Computed properties of K2CuAgHf2O6 (Amm2)

This crystal was built from KCuHfS3 (Cmcm) by replacing 50% of the Cu by Ag in an ordered pattern, then replacing S by O.

How was it computed?
Structure relaxed by r2SCAN in the program VASP. Also run on that structure: the hybrid HSE06 (VASP). Relaxed separately: PBEsol (GPAW).

Computing times, on virtual CPUs of a shared Intel Xeon server
Method | k-points | One run
r2SCAN (VASP) | 9×9×3 | not given
PBEsol (GPAW) | 9×9×3 | 3.5 min on 8 CPUs
SCAN (GPAW) | 9×9×3 | 17 min on 8 CPUs
HSE06 (VASP) | 5×5×2 | not given
One run is the wall time to compute the 12-atom cell from scratch, at fixed geometry with those k-points, plus any analysis of its bands, orbitals and charges, which differs between methods.

An atom moved by 1.0 Å as the cell relaxed, so its bonds may not be those that it was built with. Optical values are for the mean permittivity over polarisations, from direct transitions, broadened by 0.1 eV or more, and lack excitons, local fields and phonons. They have a k-mesh of their own (12×12×4), which can leave them a few per cent off. For HSE06 they come from the transitions of r2SCAN, all moved by the difference between the direct gaps, which can jump by a few tenths of an eV where that gap changes its k-point or its bands. The onset of absorption is not the band gap. In tests on known crystals, it was typically 23% too low in PBEsol and 8% too low in r2SCAN, but 9% too high with the hybrid HSE06. In tests on transparent crystals, the index at 589 nm was typically 11% too high in PBEsol and 6% too high in r2SCAN, and 3 or 4% off with the hybrid HSE06.

Where are the atoms?
data_K2CuAgHf2O6
_symmetry_space_group_name_H-M 'Amm2'
_symmetry_Int_Tables_number 38
_cell_length_a 8.265
_cell_length_b 3.275
_cell_length_c 14.265
_cell_angle_alpha 90
_cell_angle_beta 90
_cell_angle_gamma 90
loop_
_atom_site_label
_atom_site_fract_x
_atom_site_fract_y
_atom_site_fract_z
O1 0.5 0 0.9723
O2 0 0 0.0224
O3 0.2241 0 0.4023
O4 0.2577 0 0.5912
K1 0.5 0 0.3229
K2 0 0 0.6857
Ag1 0.5 0 0.6227
Cu1 0 0 0.3928
Hf1 0.2465 0 0.9971

What does the calculation predict?
Property | r2SCAN | HSE06 | PBEsol
Band gap (eV) | 1.68 | 2.66 | 1.75
Formation energy (eV/atom) | −2.345 | n/a | −2.104
Volume per atom (Å³) | 16.09 | n/a | 15.87
Onset of strong absorption (10 per μm), in eV | 3.34 | 4.40 | 3.13
Reflectance at 589 nm (%) | 13.5 | 10.8 | 15.1
Refractive index at 589 nm | 2.16 | 1.98 | 2.27

In r2SCAN the gap is indirect; the valence edge is mainly Cu d and O p.

What is known of its stability?
At 0 K, the machine-learned potential SevenNet-0 finds no imaginary vibration in a supercell of 48 atoms.